Relaxed structures: NbSSe

A uniaxial stress strained NbSSe along [0001]. Positive strain is tensile. The atoms and the rest of the lattice relaxed, so that the only stress is the imposed one.

NbSSe (P-6m2), relaxed in PBE+D3(BJ) (VASP):
{"group": "P-6m2", "cell": {"a": 3.361, "c": 23.691}, "sites": [["Nb", "1e", "2/3", "1/3", 0], ["Nb", "1f", "2/3", "1/3", 0.5], ["Nb", "2i", "2/3", "1/3", 0.2521], ["S", "2g", 0, 0, 0.065], ["S", "2h", "1/3", "2/3", 0.316], ["Se", "2g", 0, 0, 0.428], ["Se", "2h", "1/3", "2/3", 0.1793]]}

NbSSe (P-6m2), -3% uniaxial strain along [0001], relaxed in PBE+D3(BJ) (VASP):
{"group": "P-6m2", "cell": {"a": 3.368, "c": 22.981}, "sites": [["Nb", "1e", "2/3", "1/3", 0], ["Nb", "1f", "2/3", "1/3", 0.5], ["Nb", "2i", "2/3", "1/3", 0.2516], ["S", "2g", 0, 0, 0.0664], ["S", "2h", "1/3", "2/3", 0.317], ["Se", "2g", 0, 0, 0.4264], ["Se", "2h", "1/3", "2/3", 0.1771]]}

NbSSe (P-6m2), -1.5% uniaxial strain along [0001], relaxed in PBE+D3(BJ) (VASP):
{"group": "P-6m2", "cell": {"a": 3.364, "c": 23.336}, "sites": [["Nb", "1e", "2/3", "1/3", 0], ["Nb", "1f", "2/3", "1/3", 0.5], ["Nb", "2i", "2/3", "1/3", 0.2518], ["S", "2g", 0, 0, 0.0657], ["S", "2h", "1/3", "2/3", 0.3165], ["Se", "2g", 0, 0, 0.4272], ["Se", "2h", "1/3", "2/3", 0.1782]]}

NbSSe (P-6m2), +1.5% uniaxial strain along [0001], relaxed in PBE+D3(BJ) (VASP):
{"group": "P-6m2", "cell": {"a": 3.358, "c": 24.047}, "sites": [["Nb", "1e", "2/3", "1/3", 0], ["Nb", "1f", "2/3", "1/3", 0.5], ["Nb", "2i", "2/3", "1/3", 0.2525], ["S", "2g", 0, 0, 0.0642], ["S", "2h", "1/3", "2/3", 0.3157], ["Se", "2g", 0, 0, 0.4289], ["Se", "2h", "1/3", "2/3", 0.1806]]}

NbSSe (P-6m2), +3% uniaxial strain along [0001], relaxed in PBE+D3(BJ) (VASP):
{"group": "P-6m2", "cell": {"a": 3.356, "c": 24.402}, "sites": [["Nb", "1e", "2/3", "1/3", 0], ["Nb", "1f", "2/3", "1/3", 0.5], ["Nb", "2i", "2/3", "1/3", 0.253], ["S", "2g", 0, 0, 0.0634], ["S", "2h", "1/3", "2/3", 0.3153], ["Se", "2g", 0, 0, 0.4298], ["Se", "2h", "1/3", "2/3", 0.1819]]}

NbSSe (P-6m2), +3% uniaxial strain along [0001], other dimensions held, relaxed in PBE+D3(BJ) (VASP):
{"group": "P-6m2", "cell": {"a": 3.361, "c": 24.402}, "sites": [["Nb", "1e", "2/3", "1/3", 0], ["Nb", "1f", "2/3", "1/3", 0.5], ["Nb", "2i", "2/3", "1/3", 0.2531], ["S", "2g", 0, 0, 0.0634], ["S", "2h", "1/3", "2/3", 0.3153], ["Se", "2g", 0, 0, 0.4299], ["Se", "2h", "1/3", "2/3", 0.182]]}
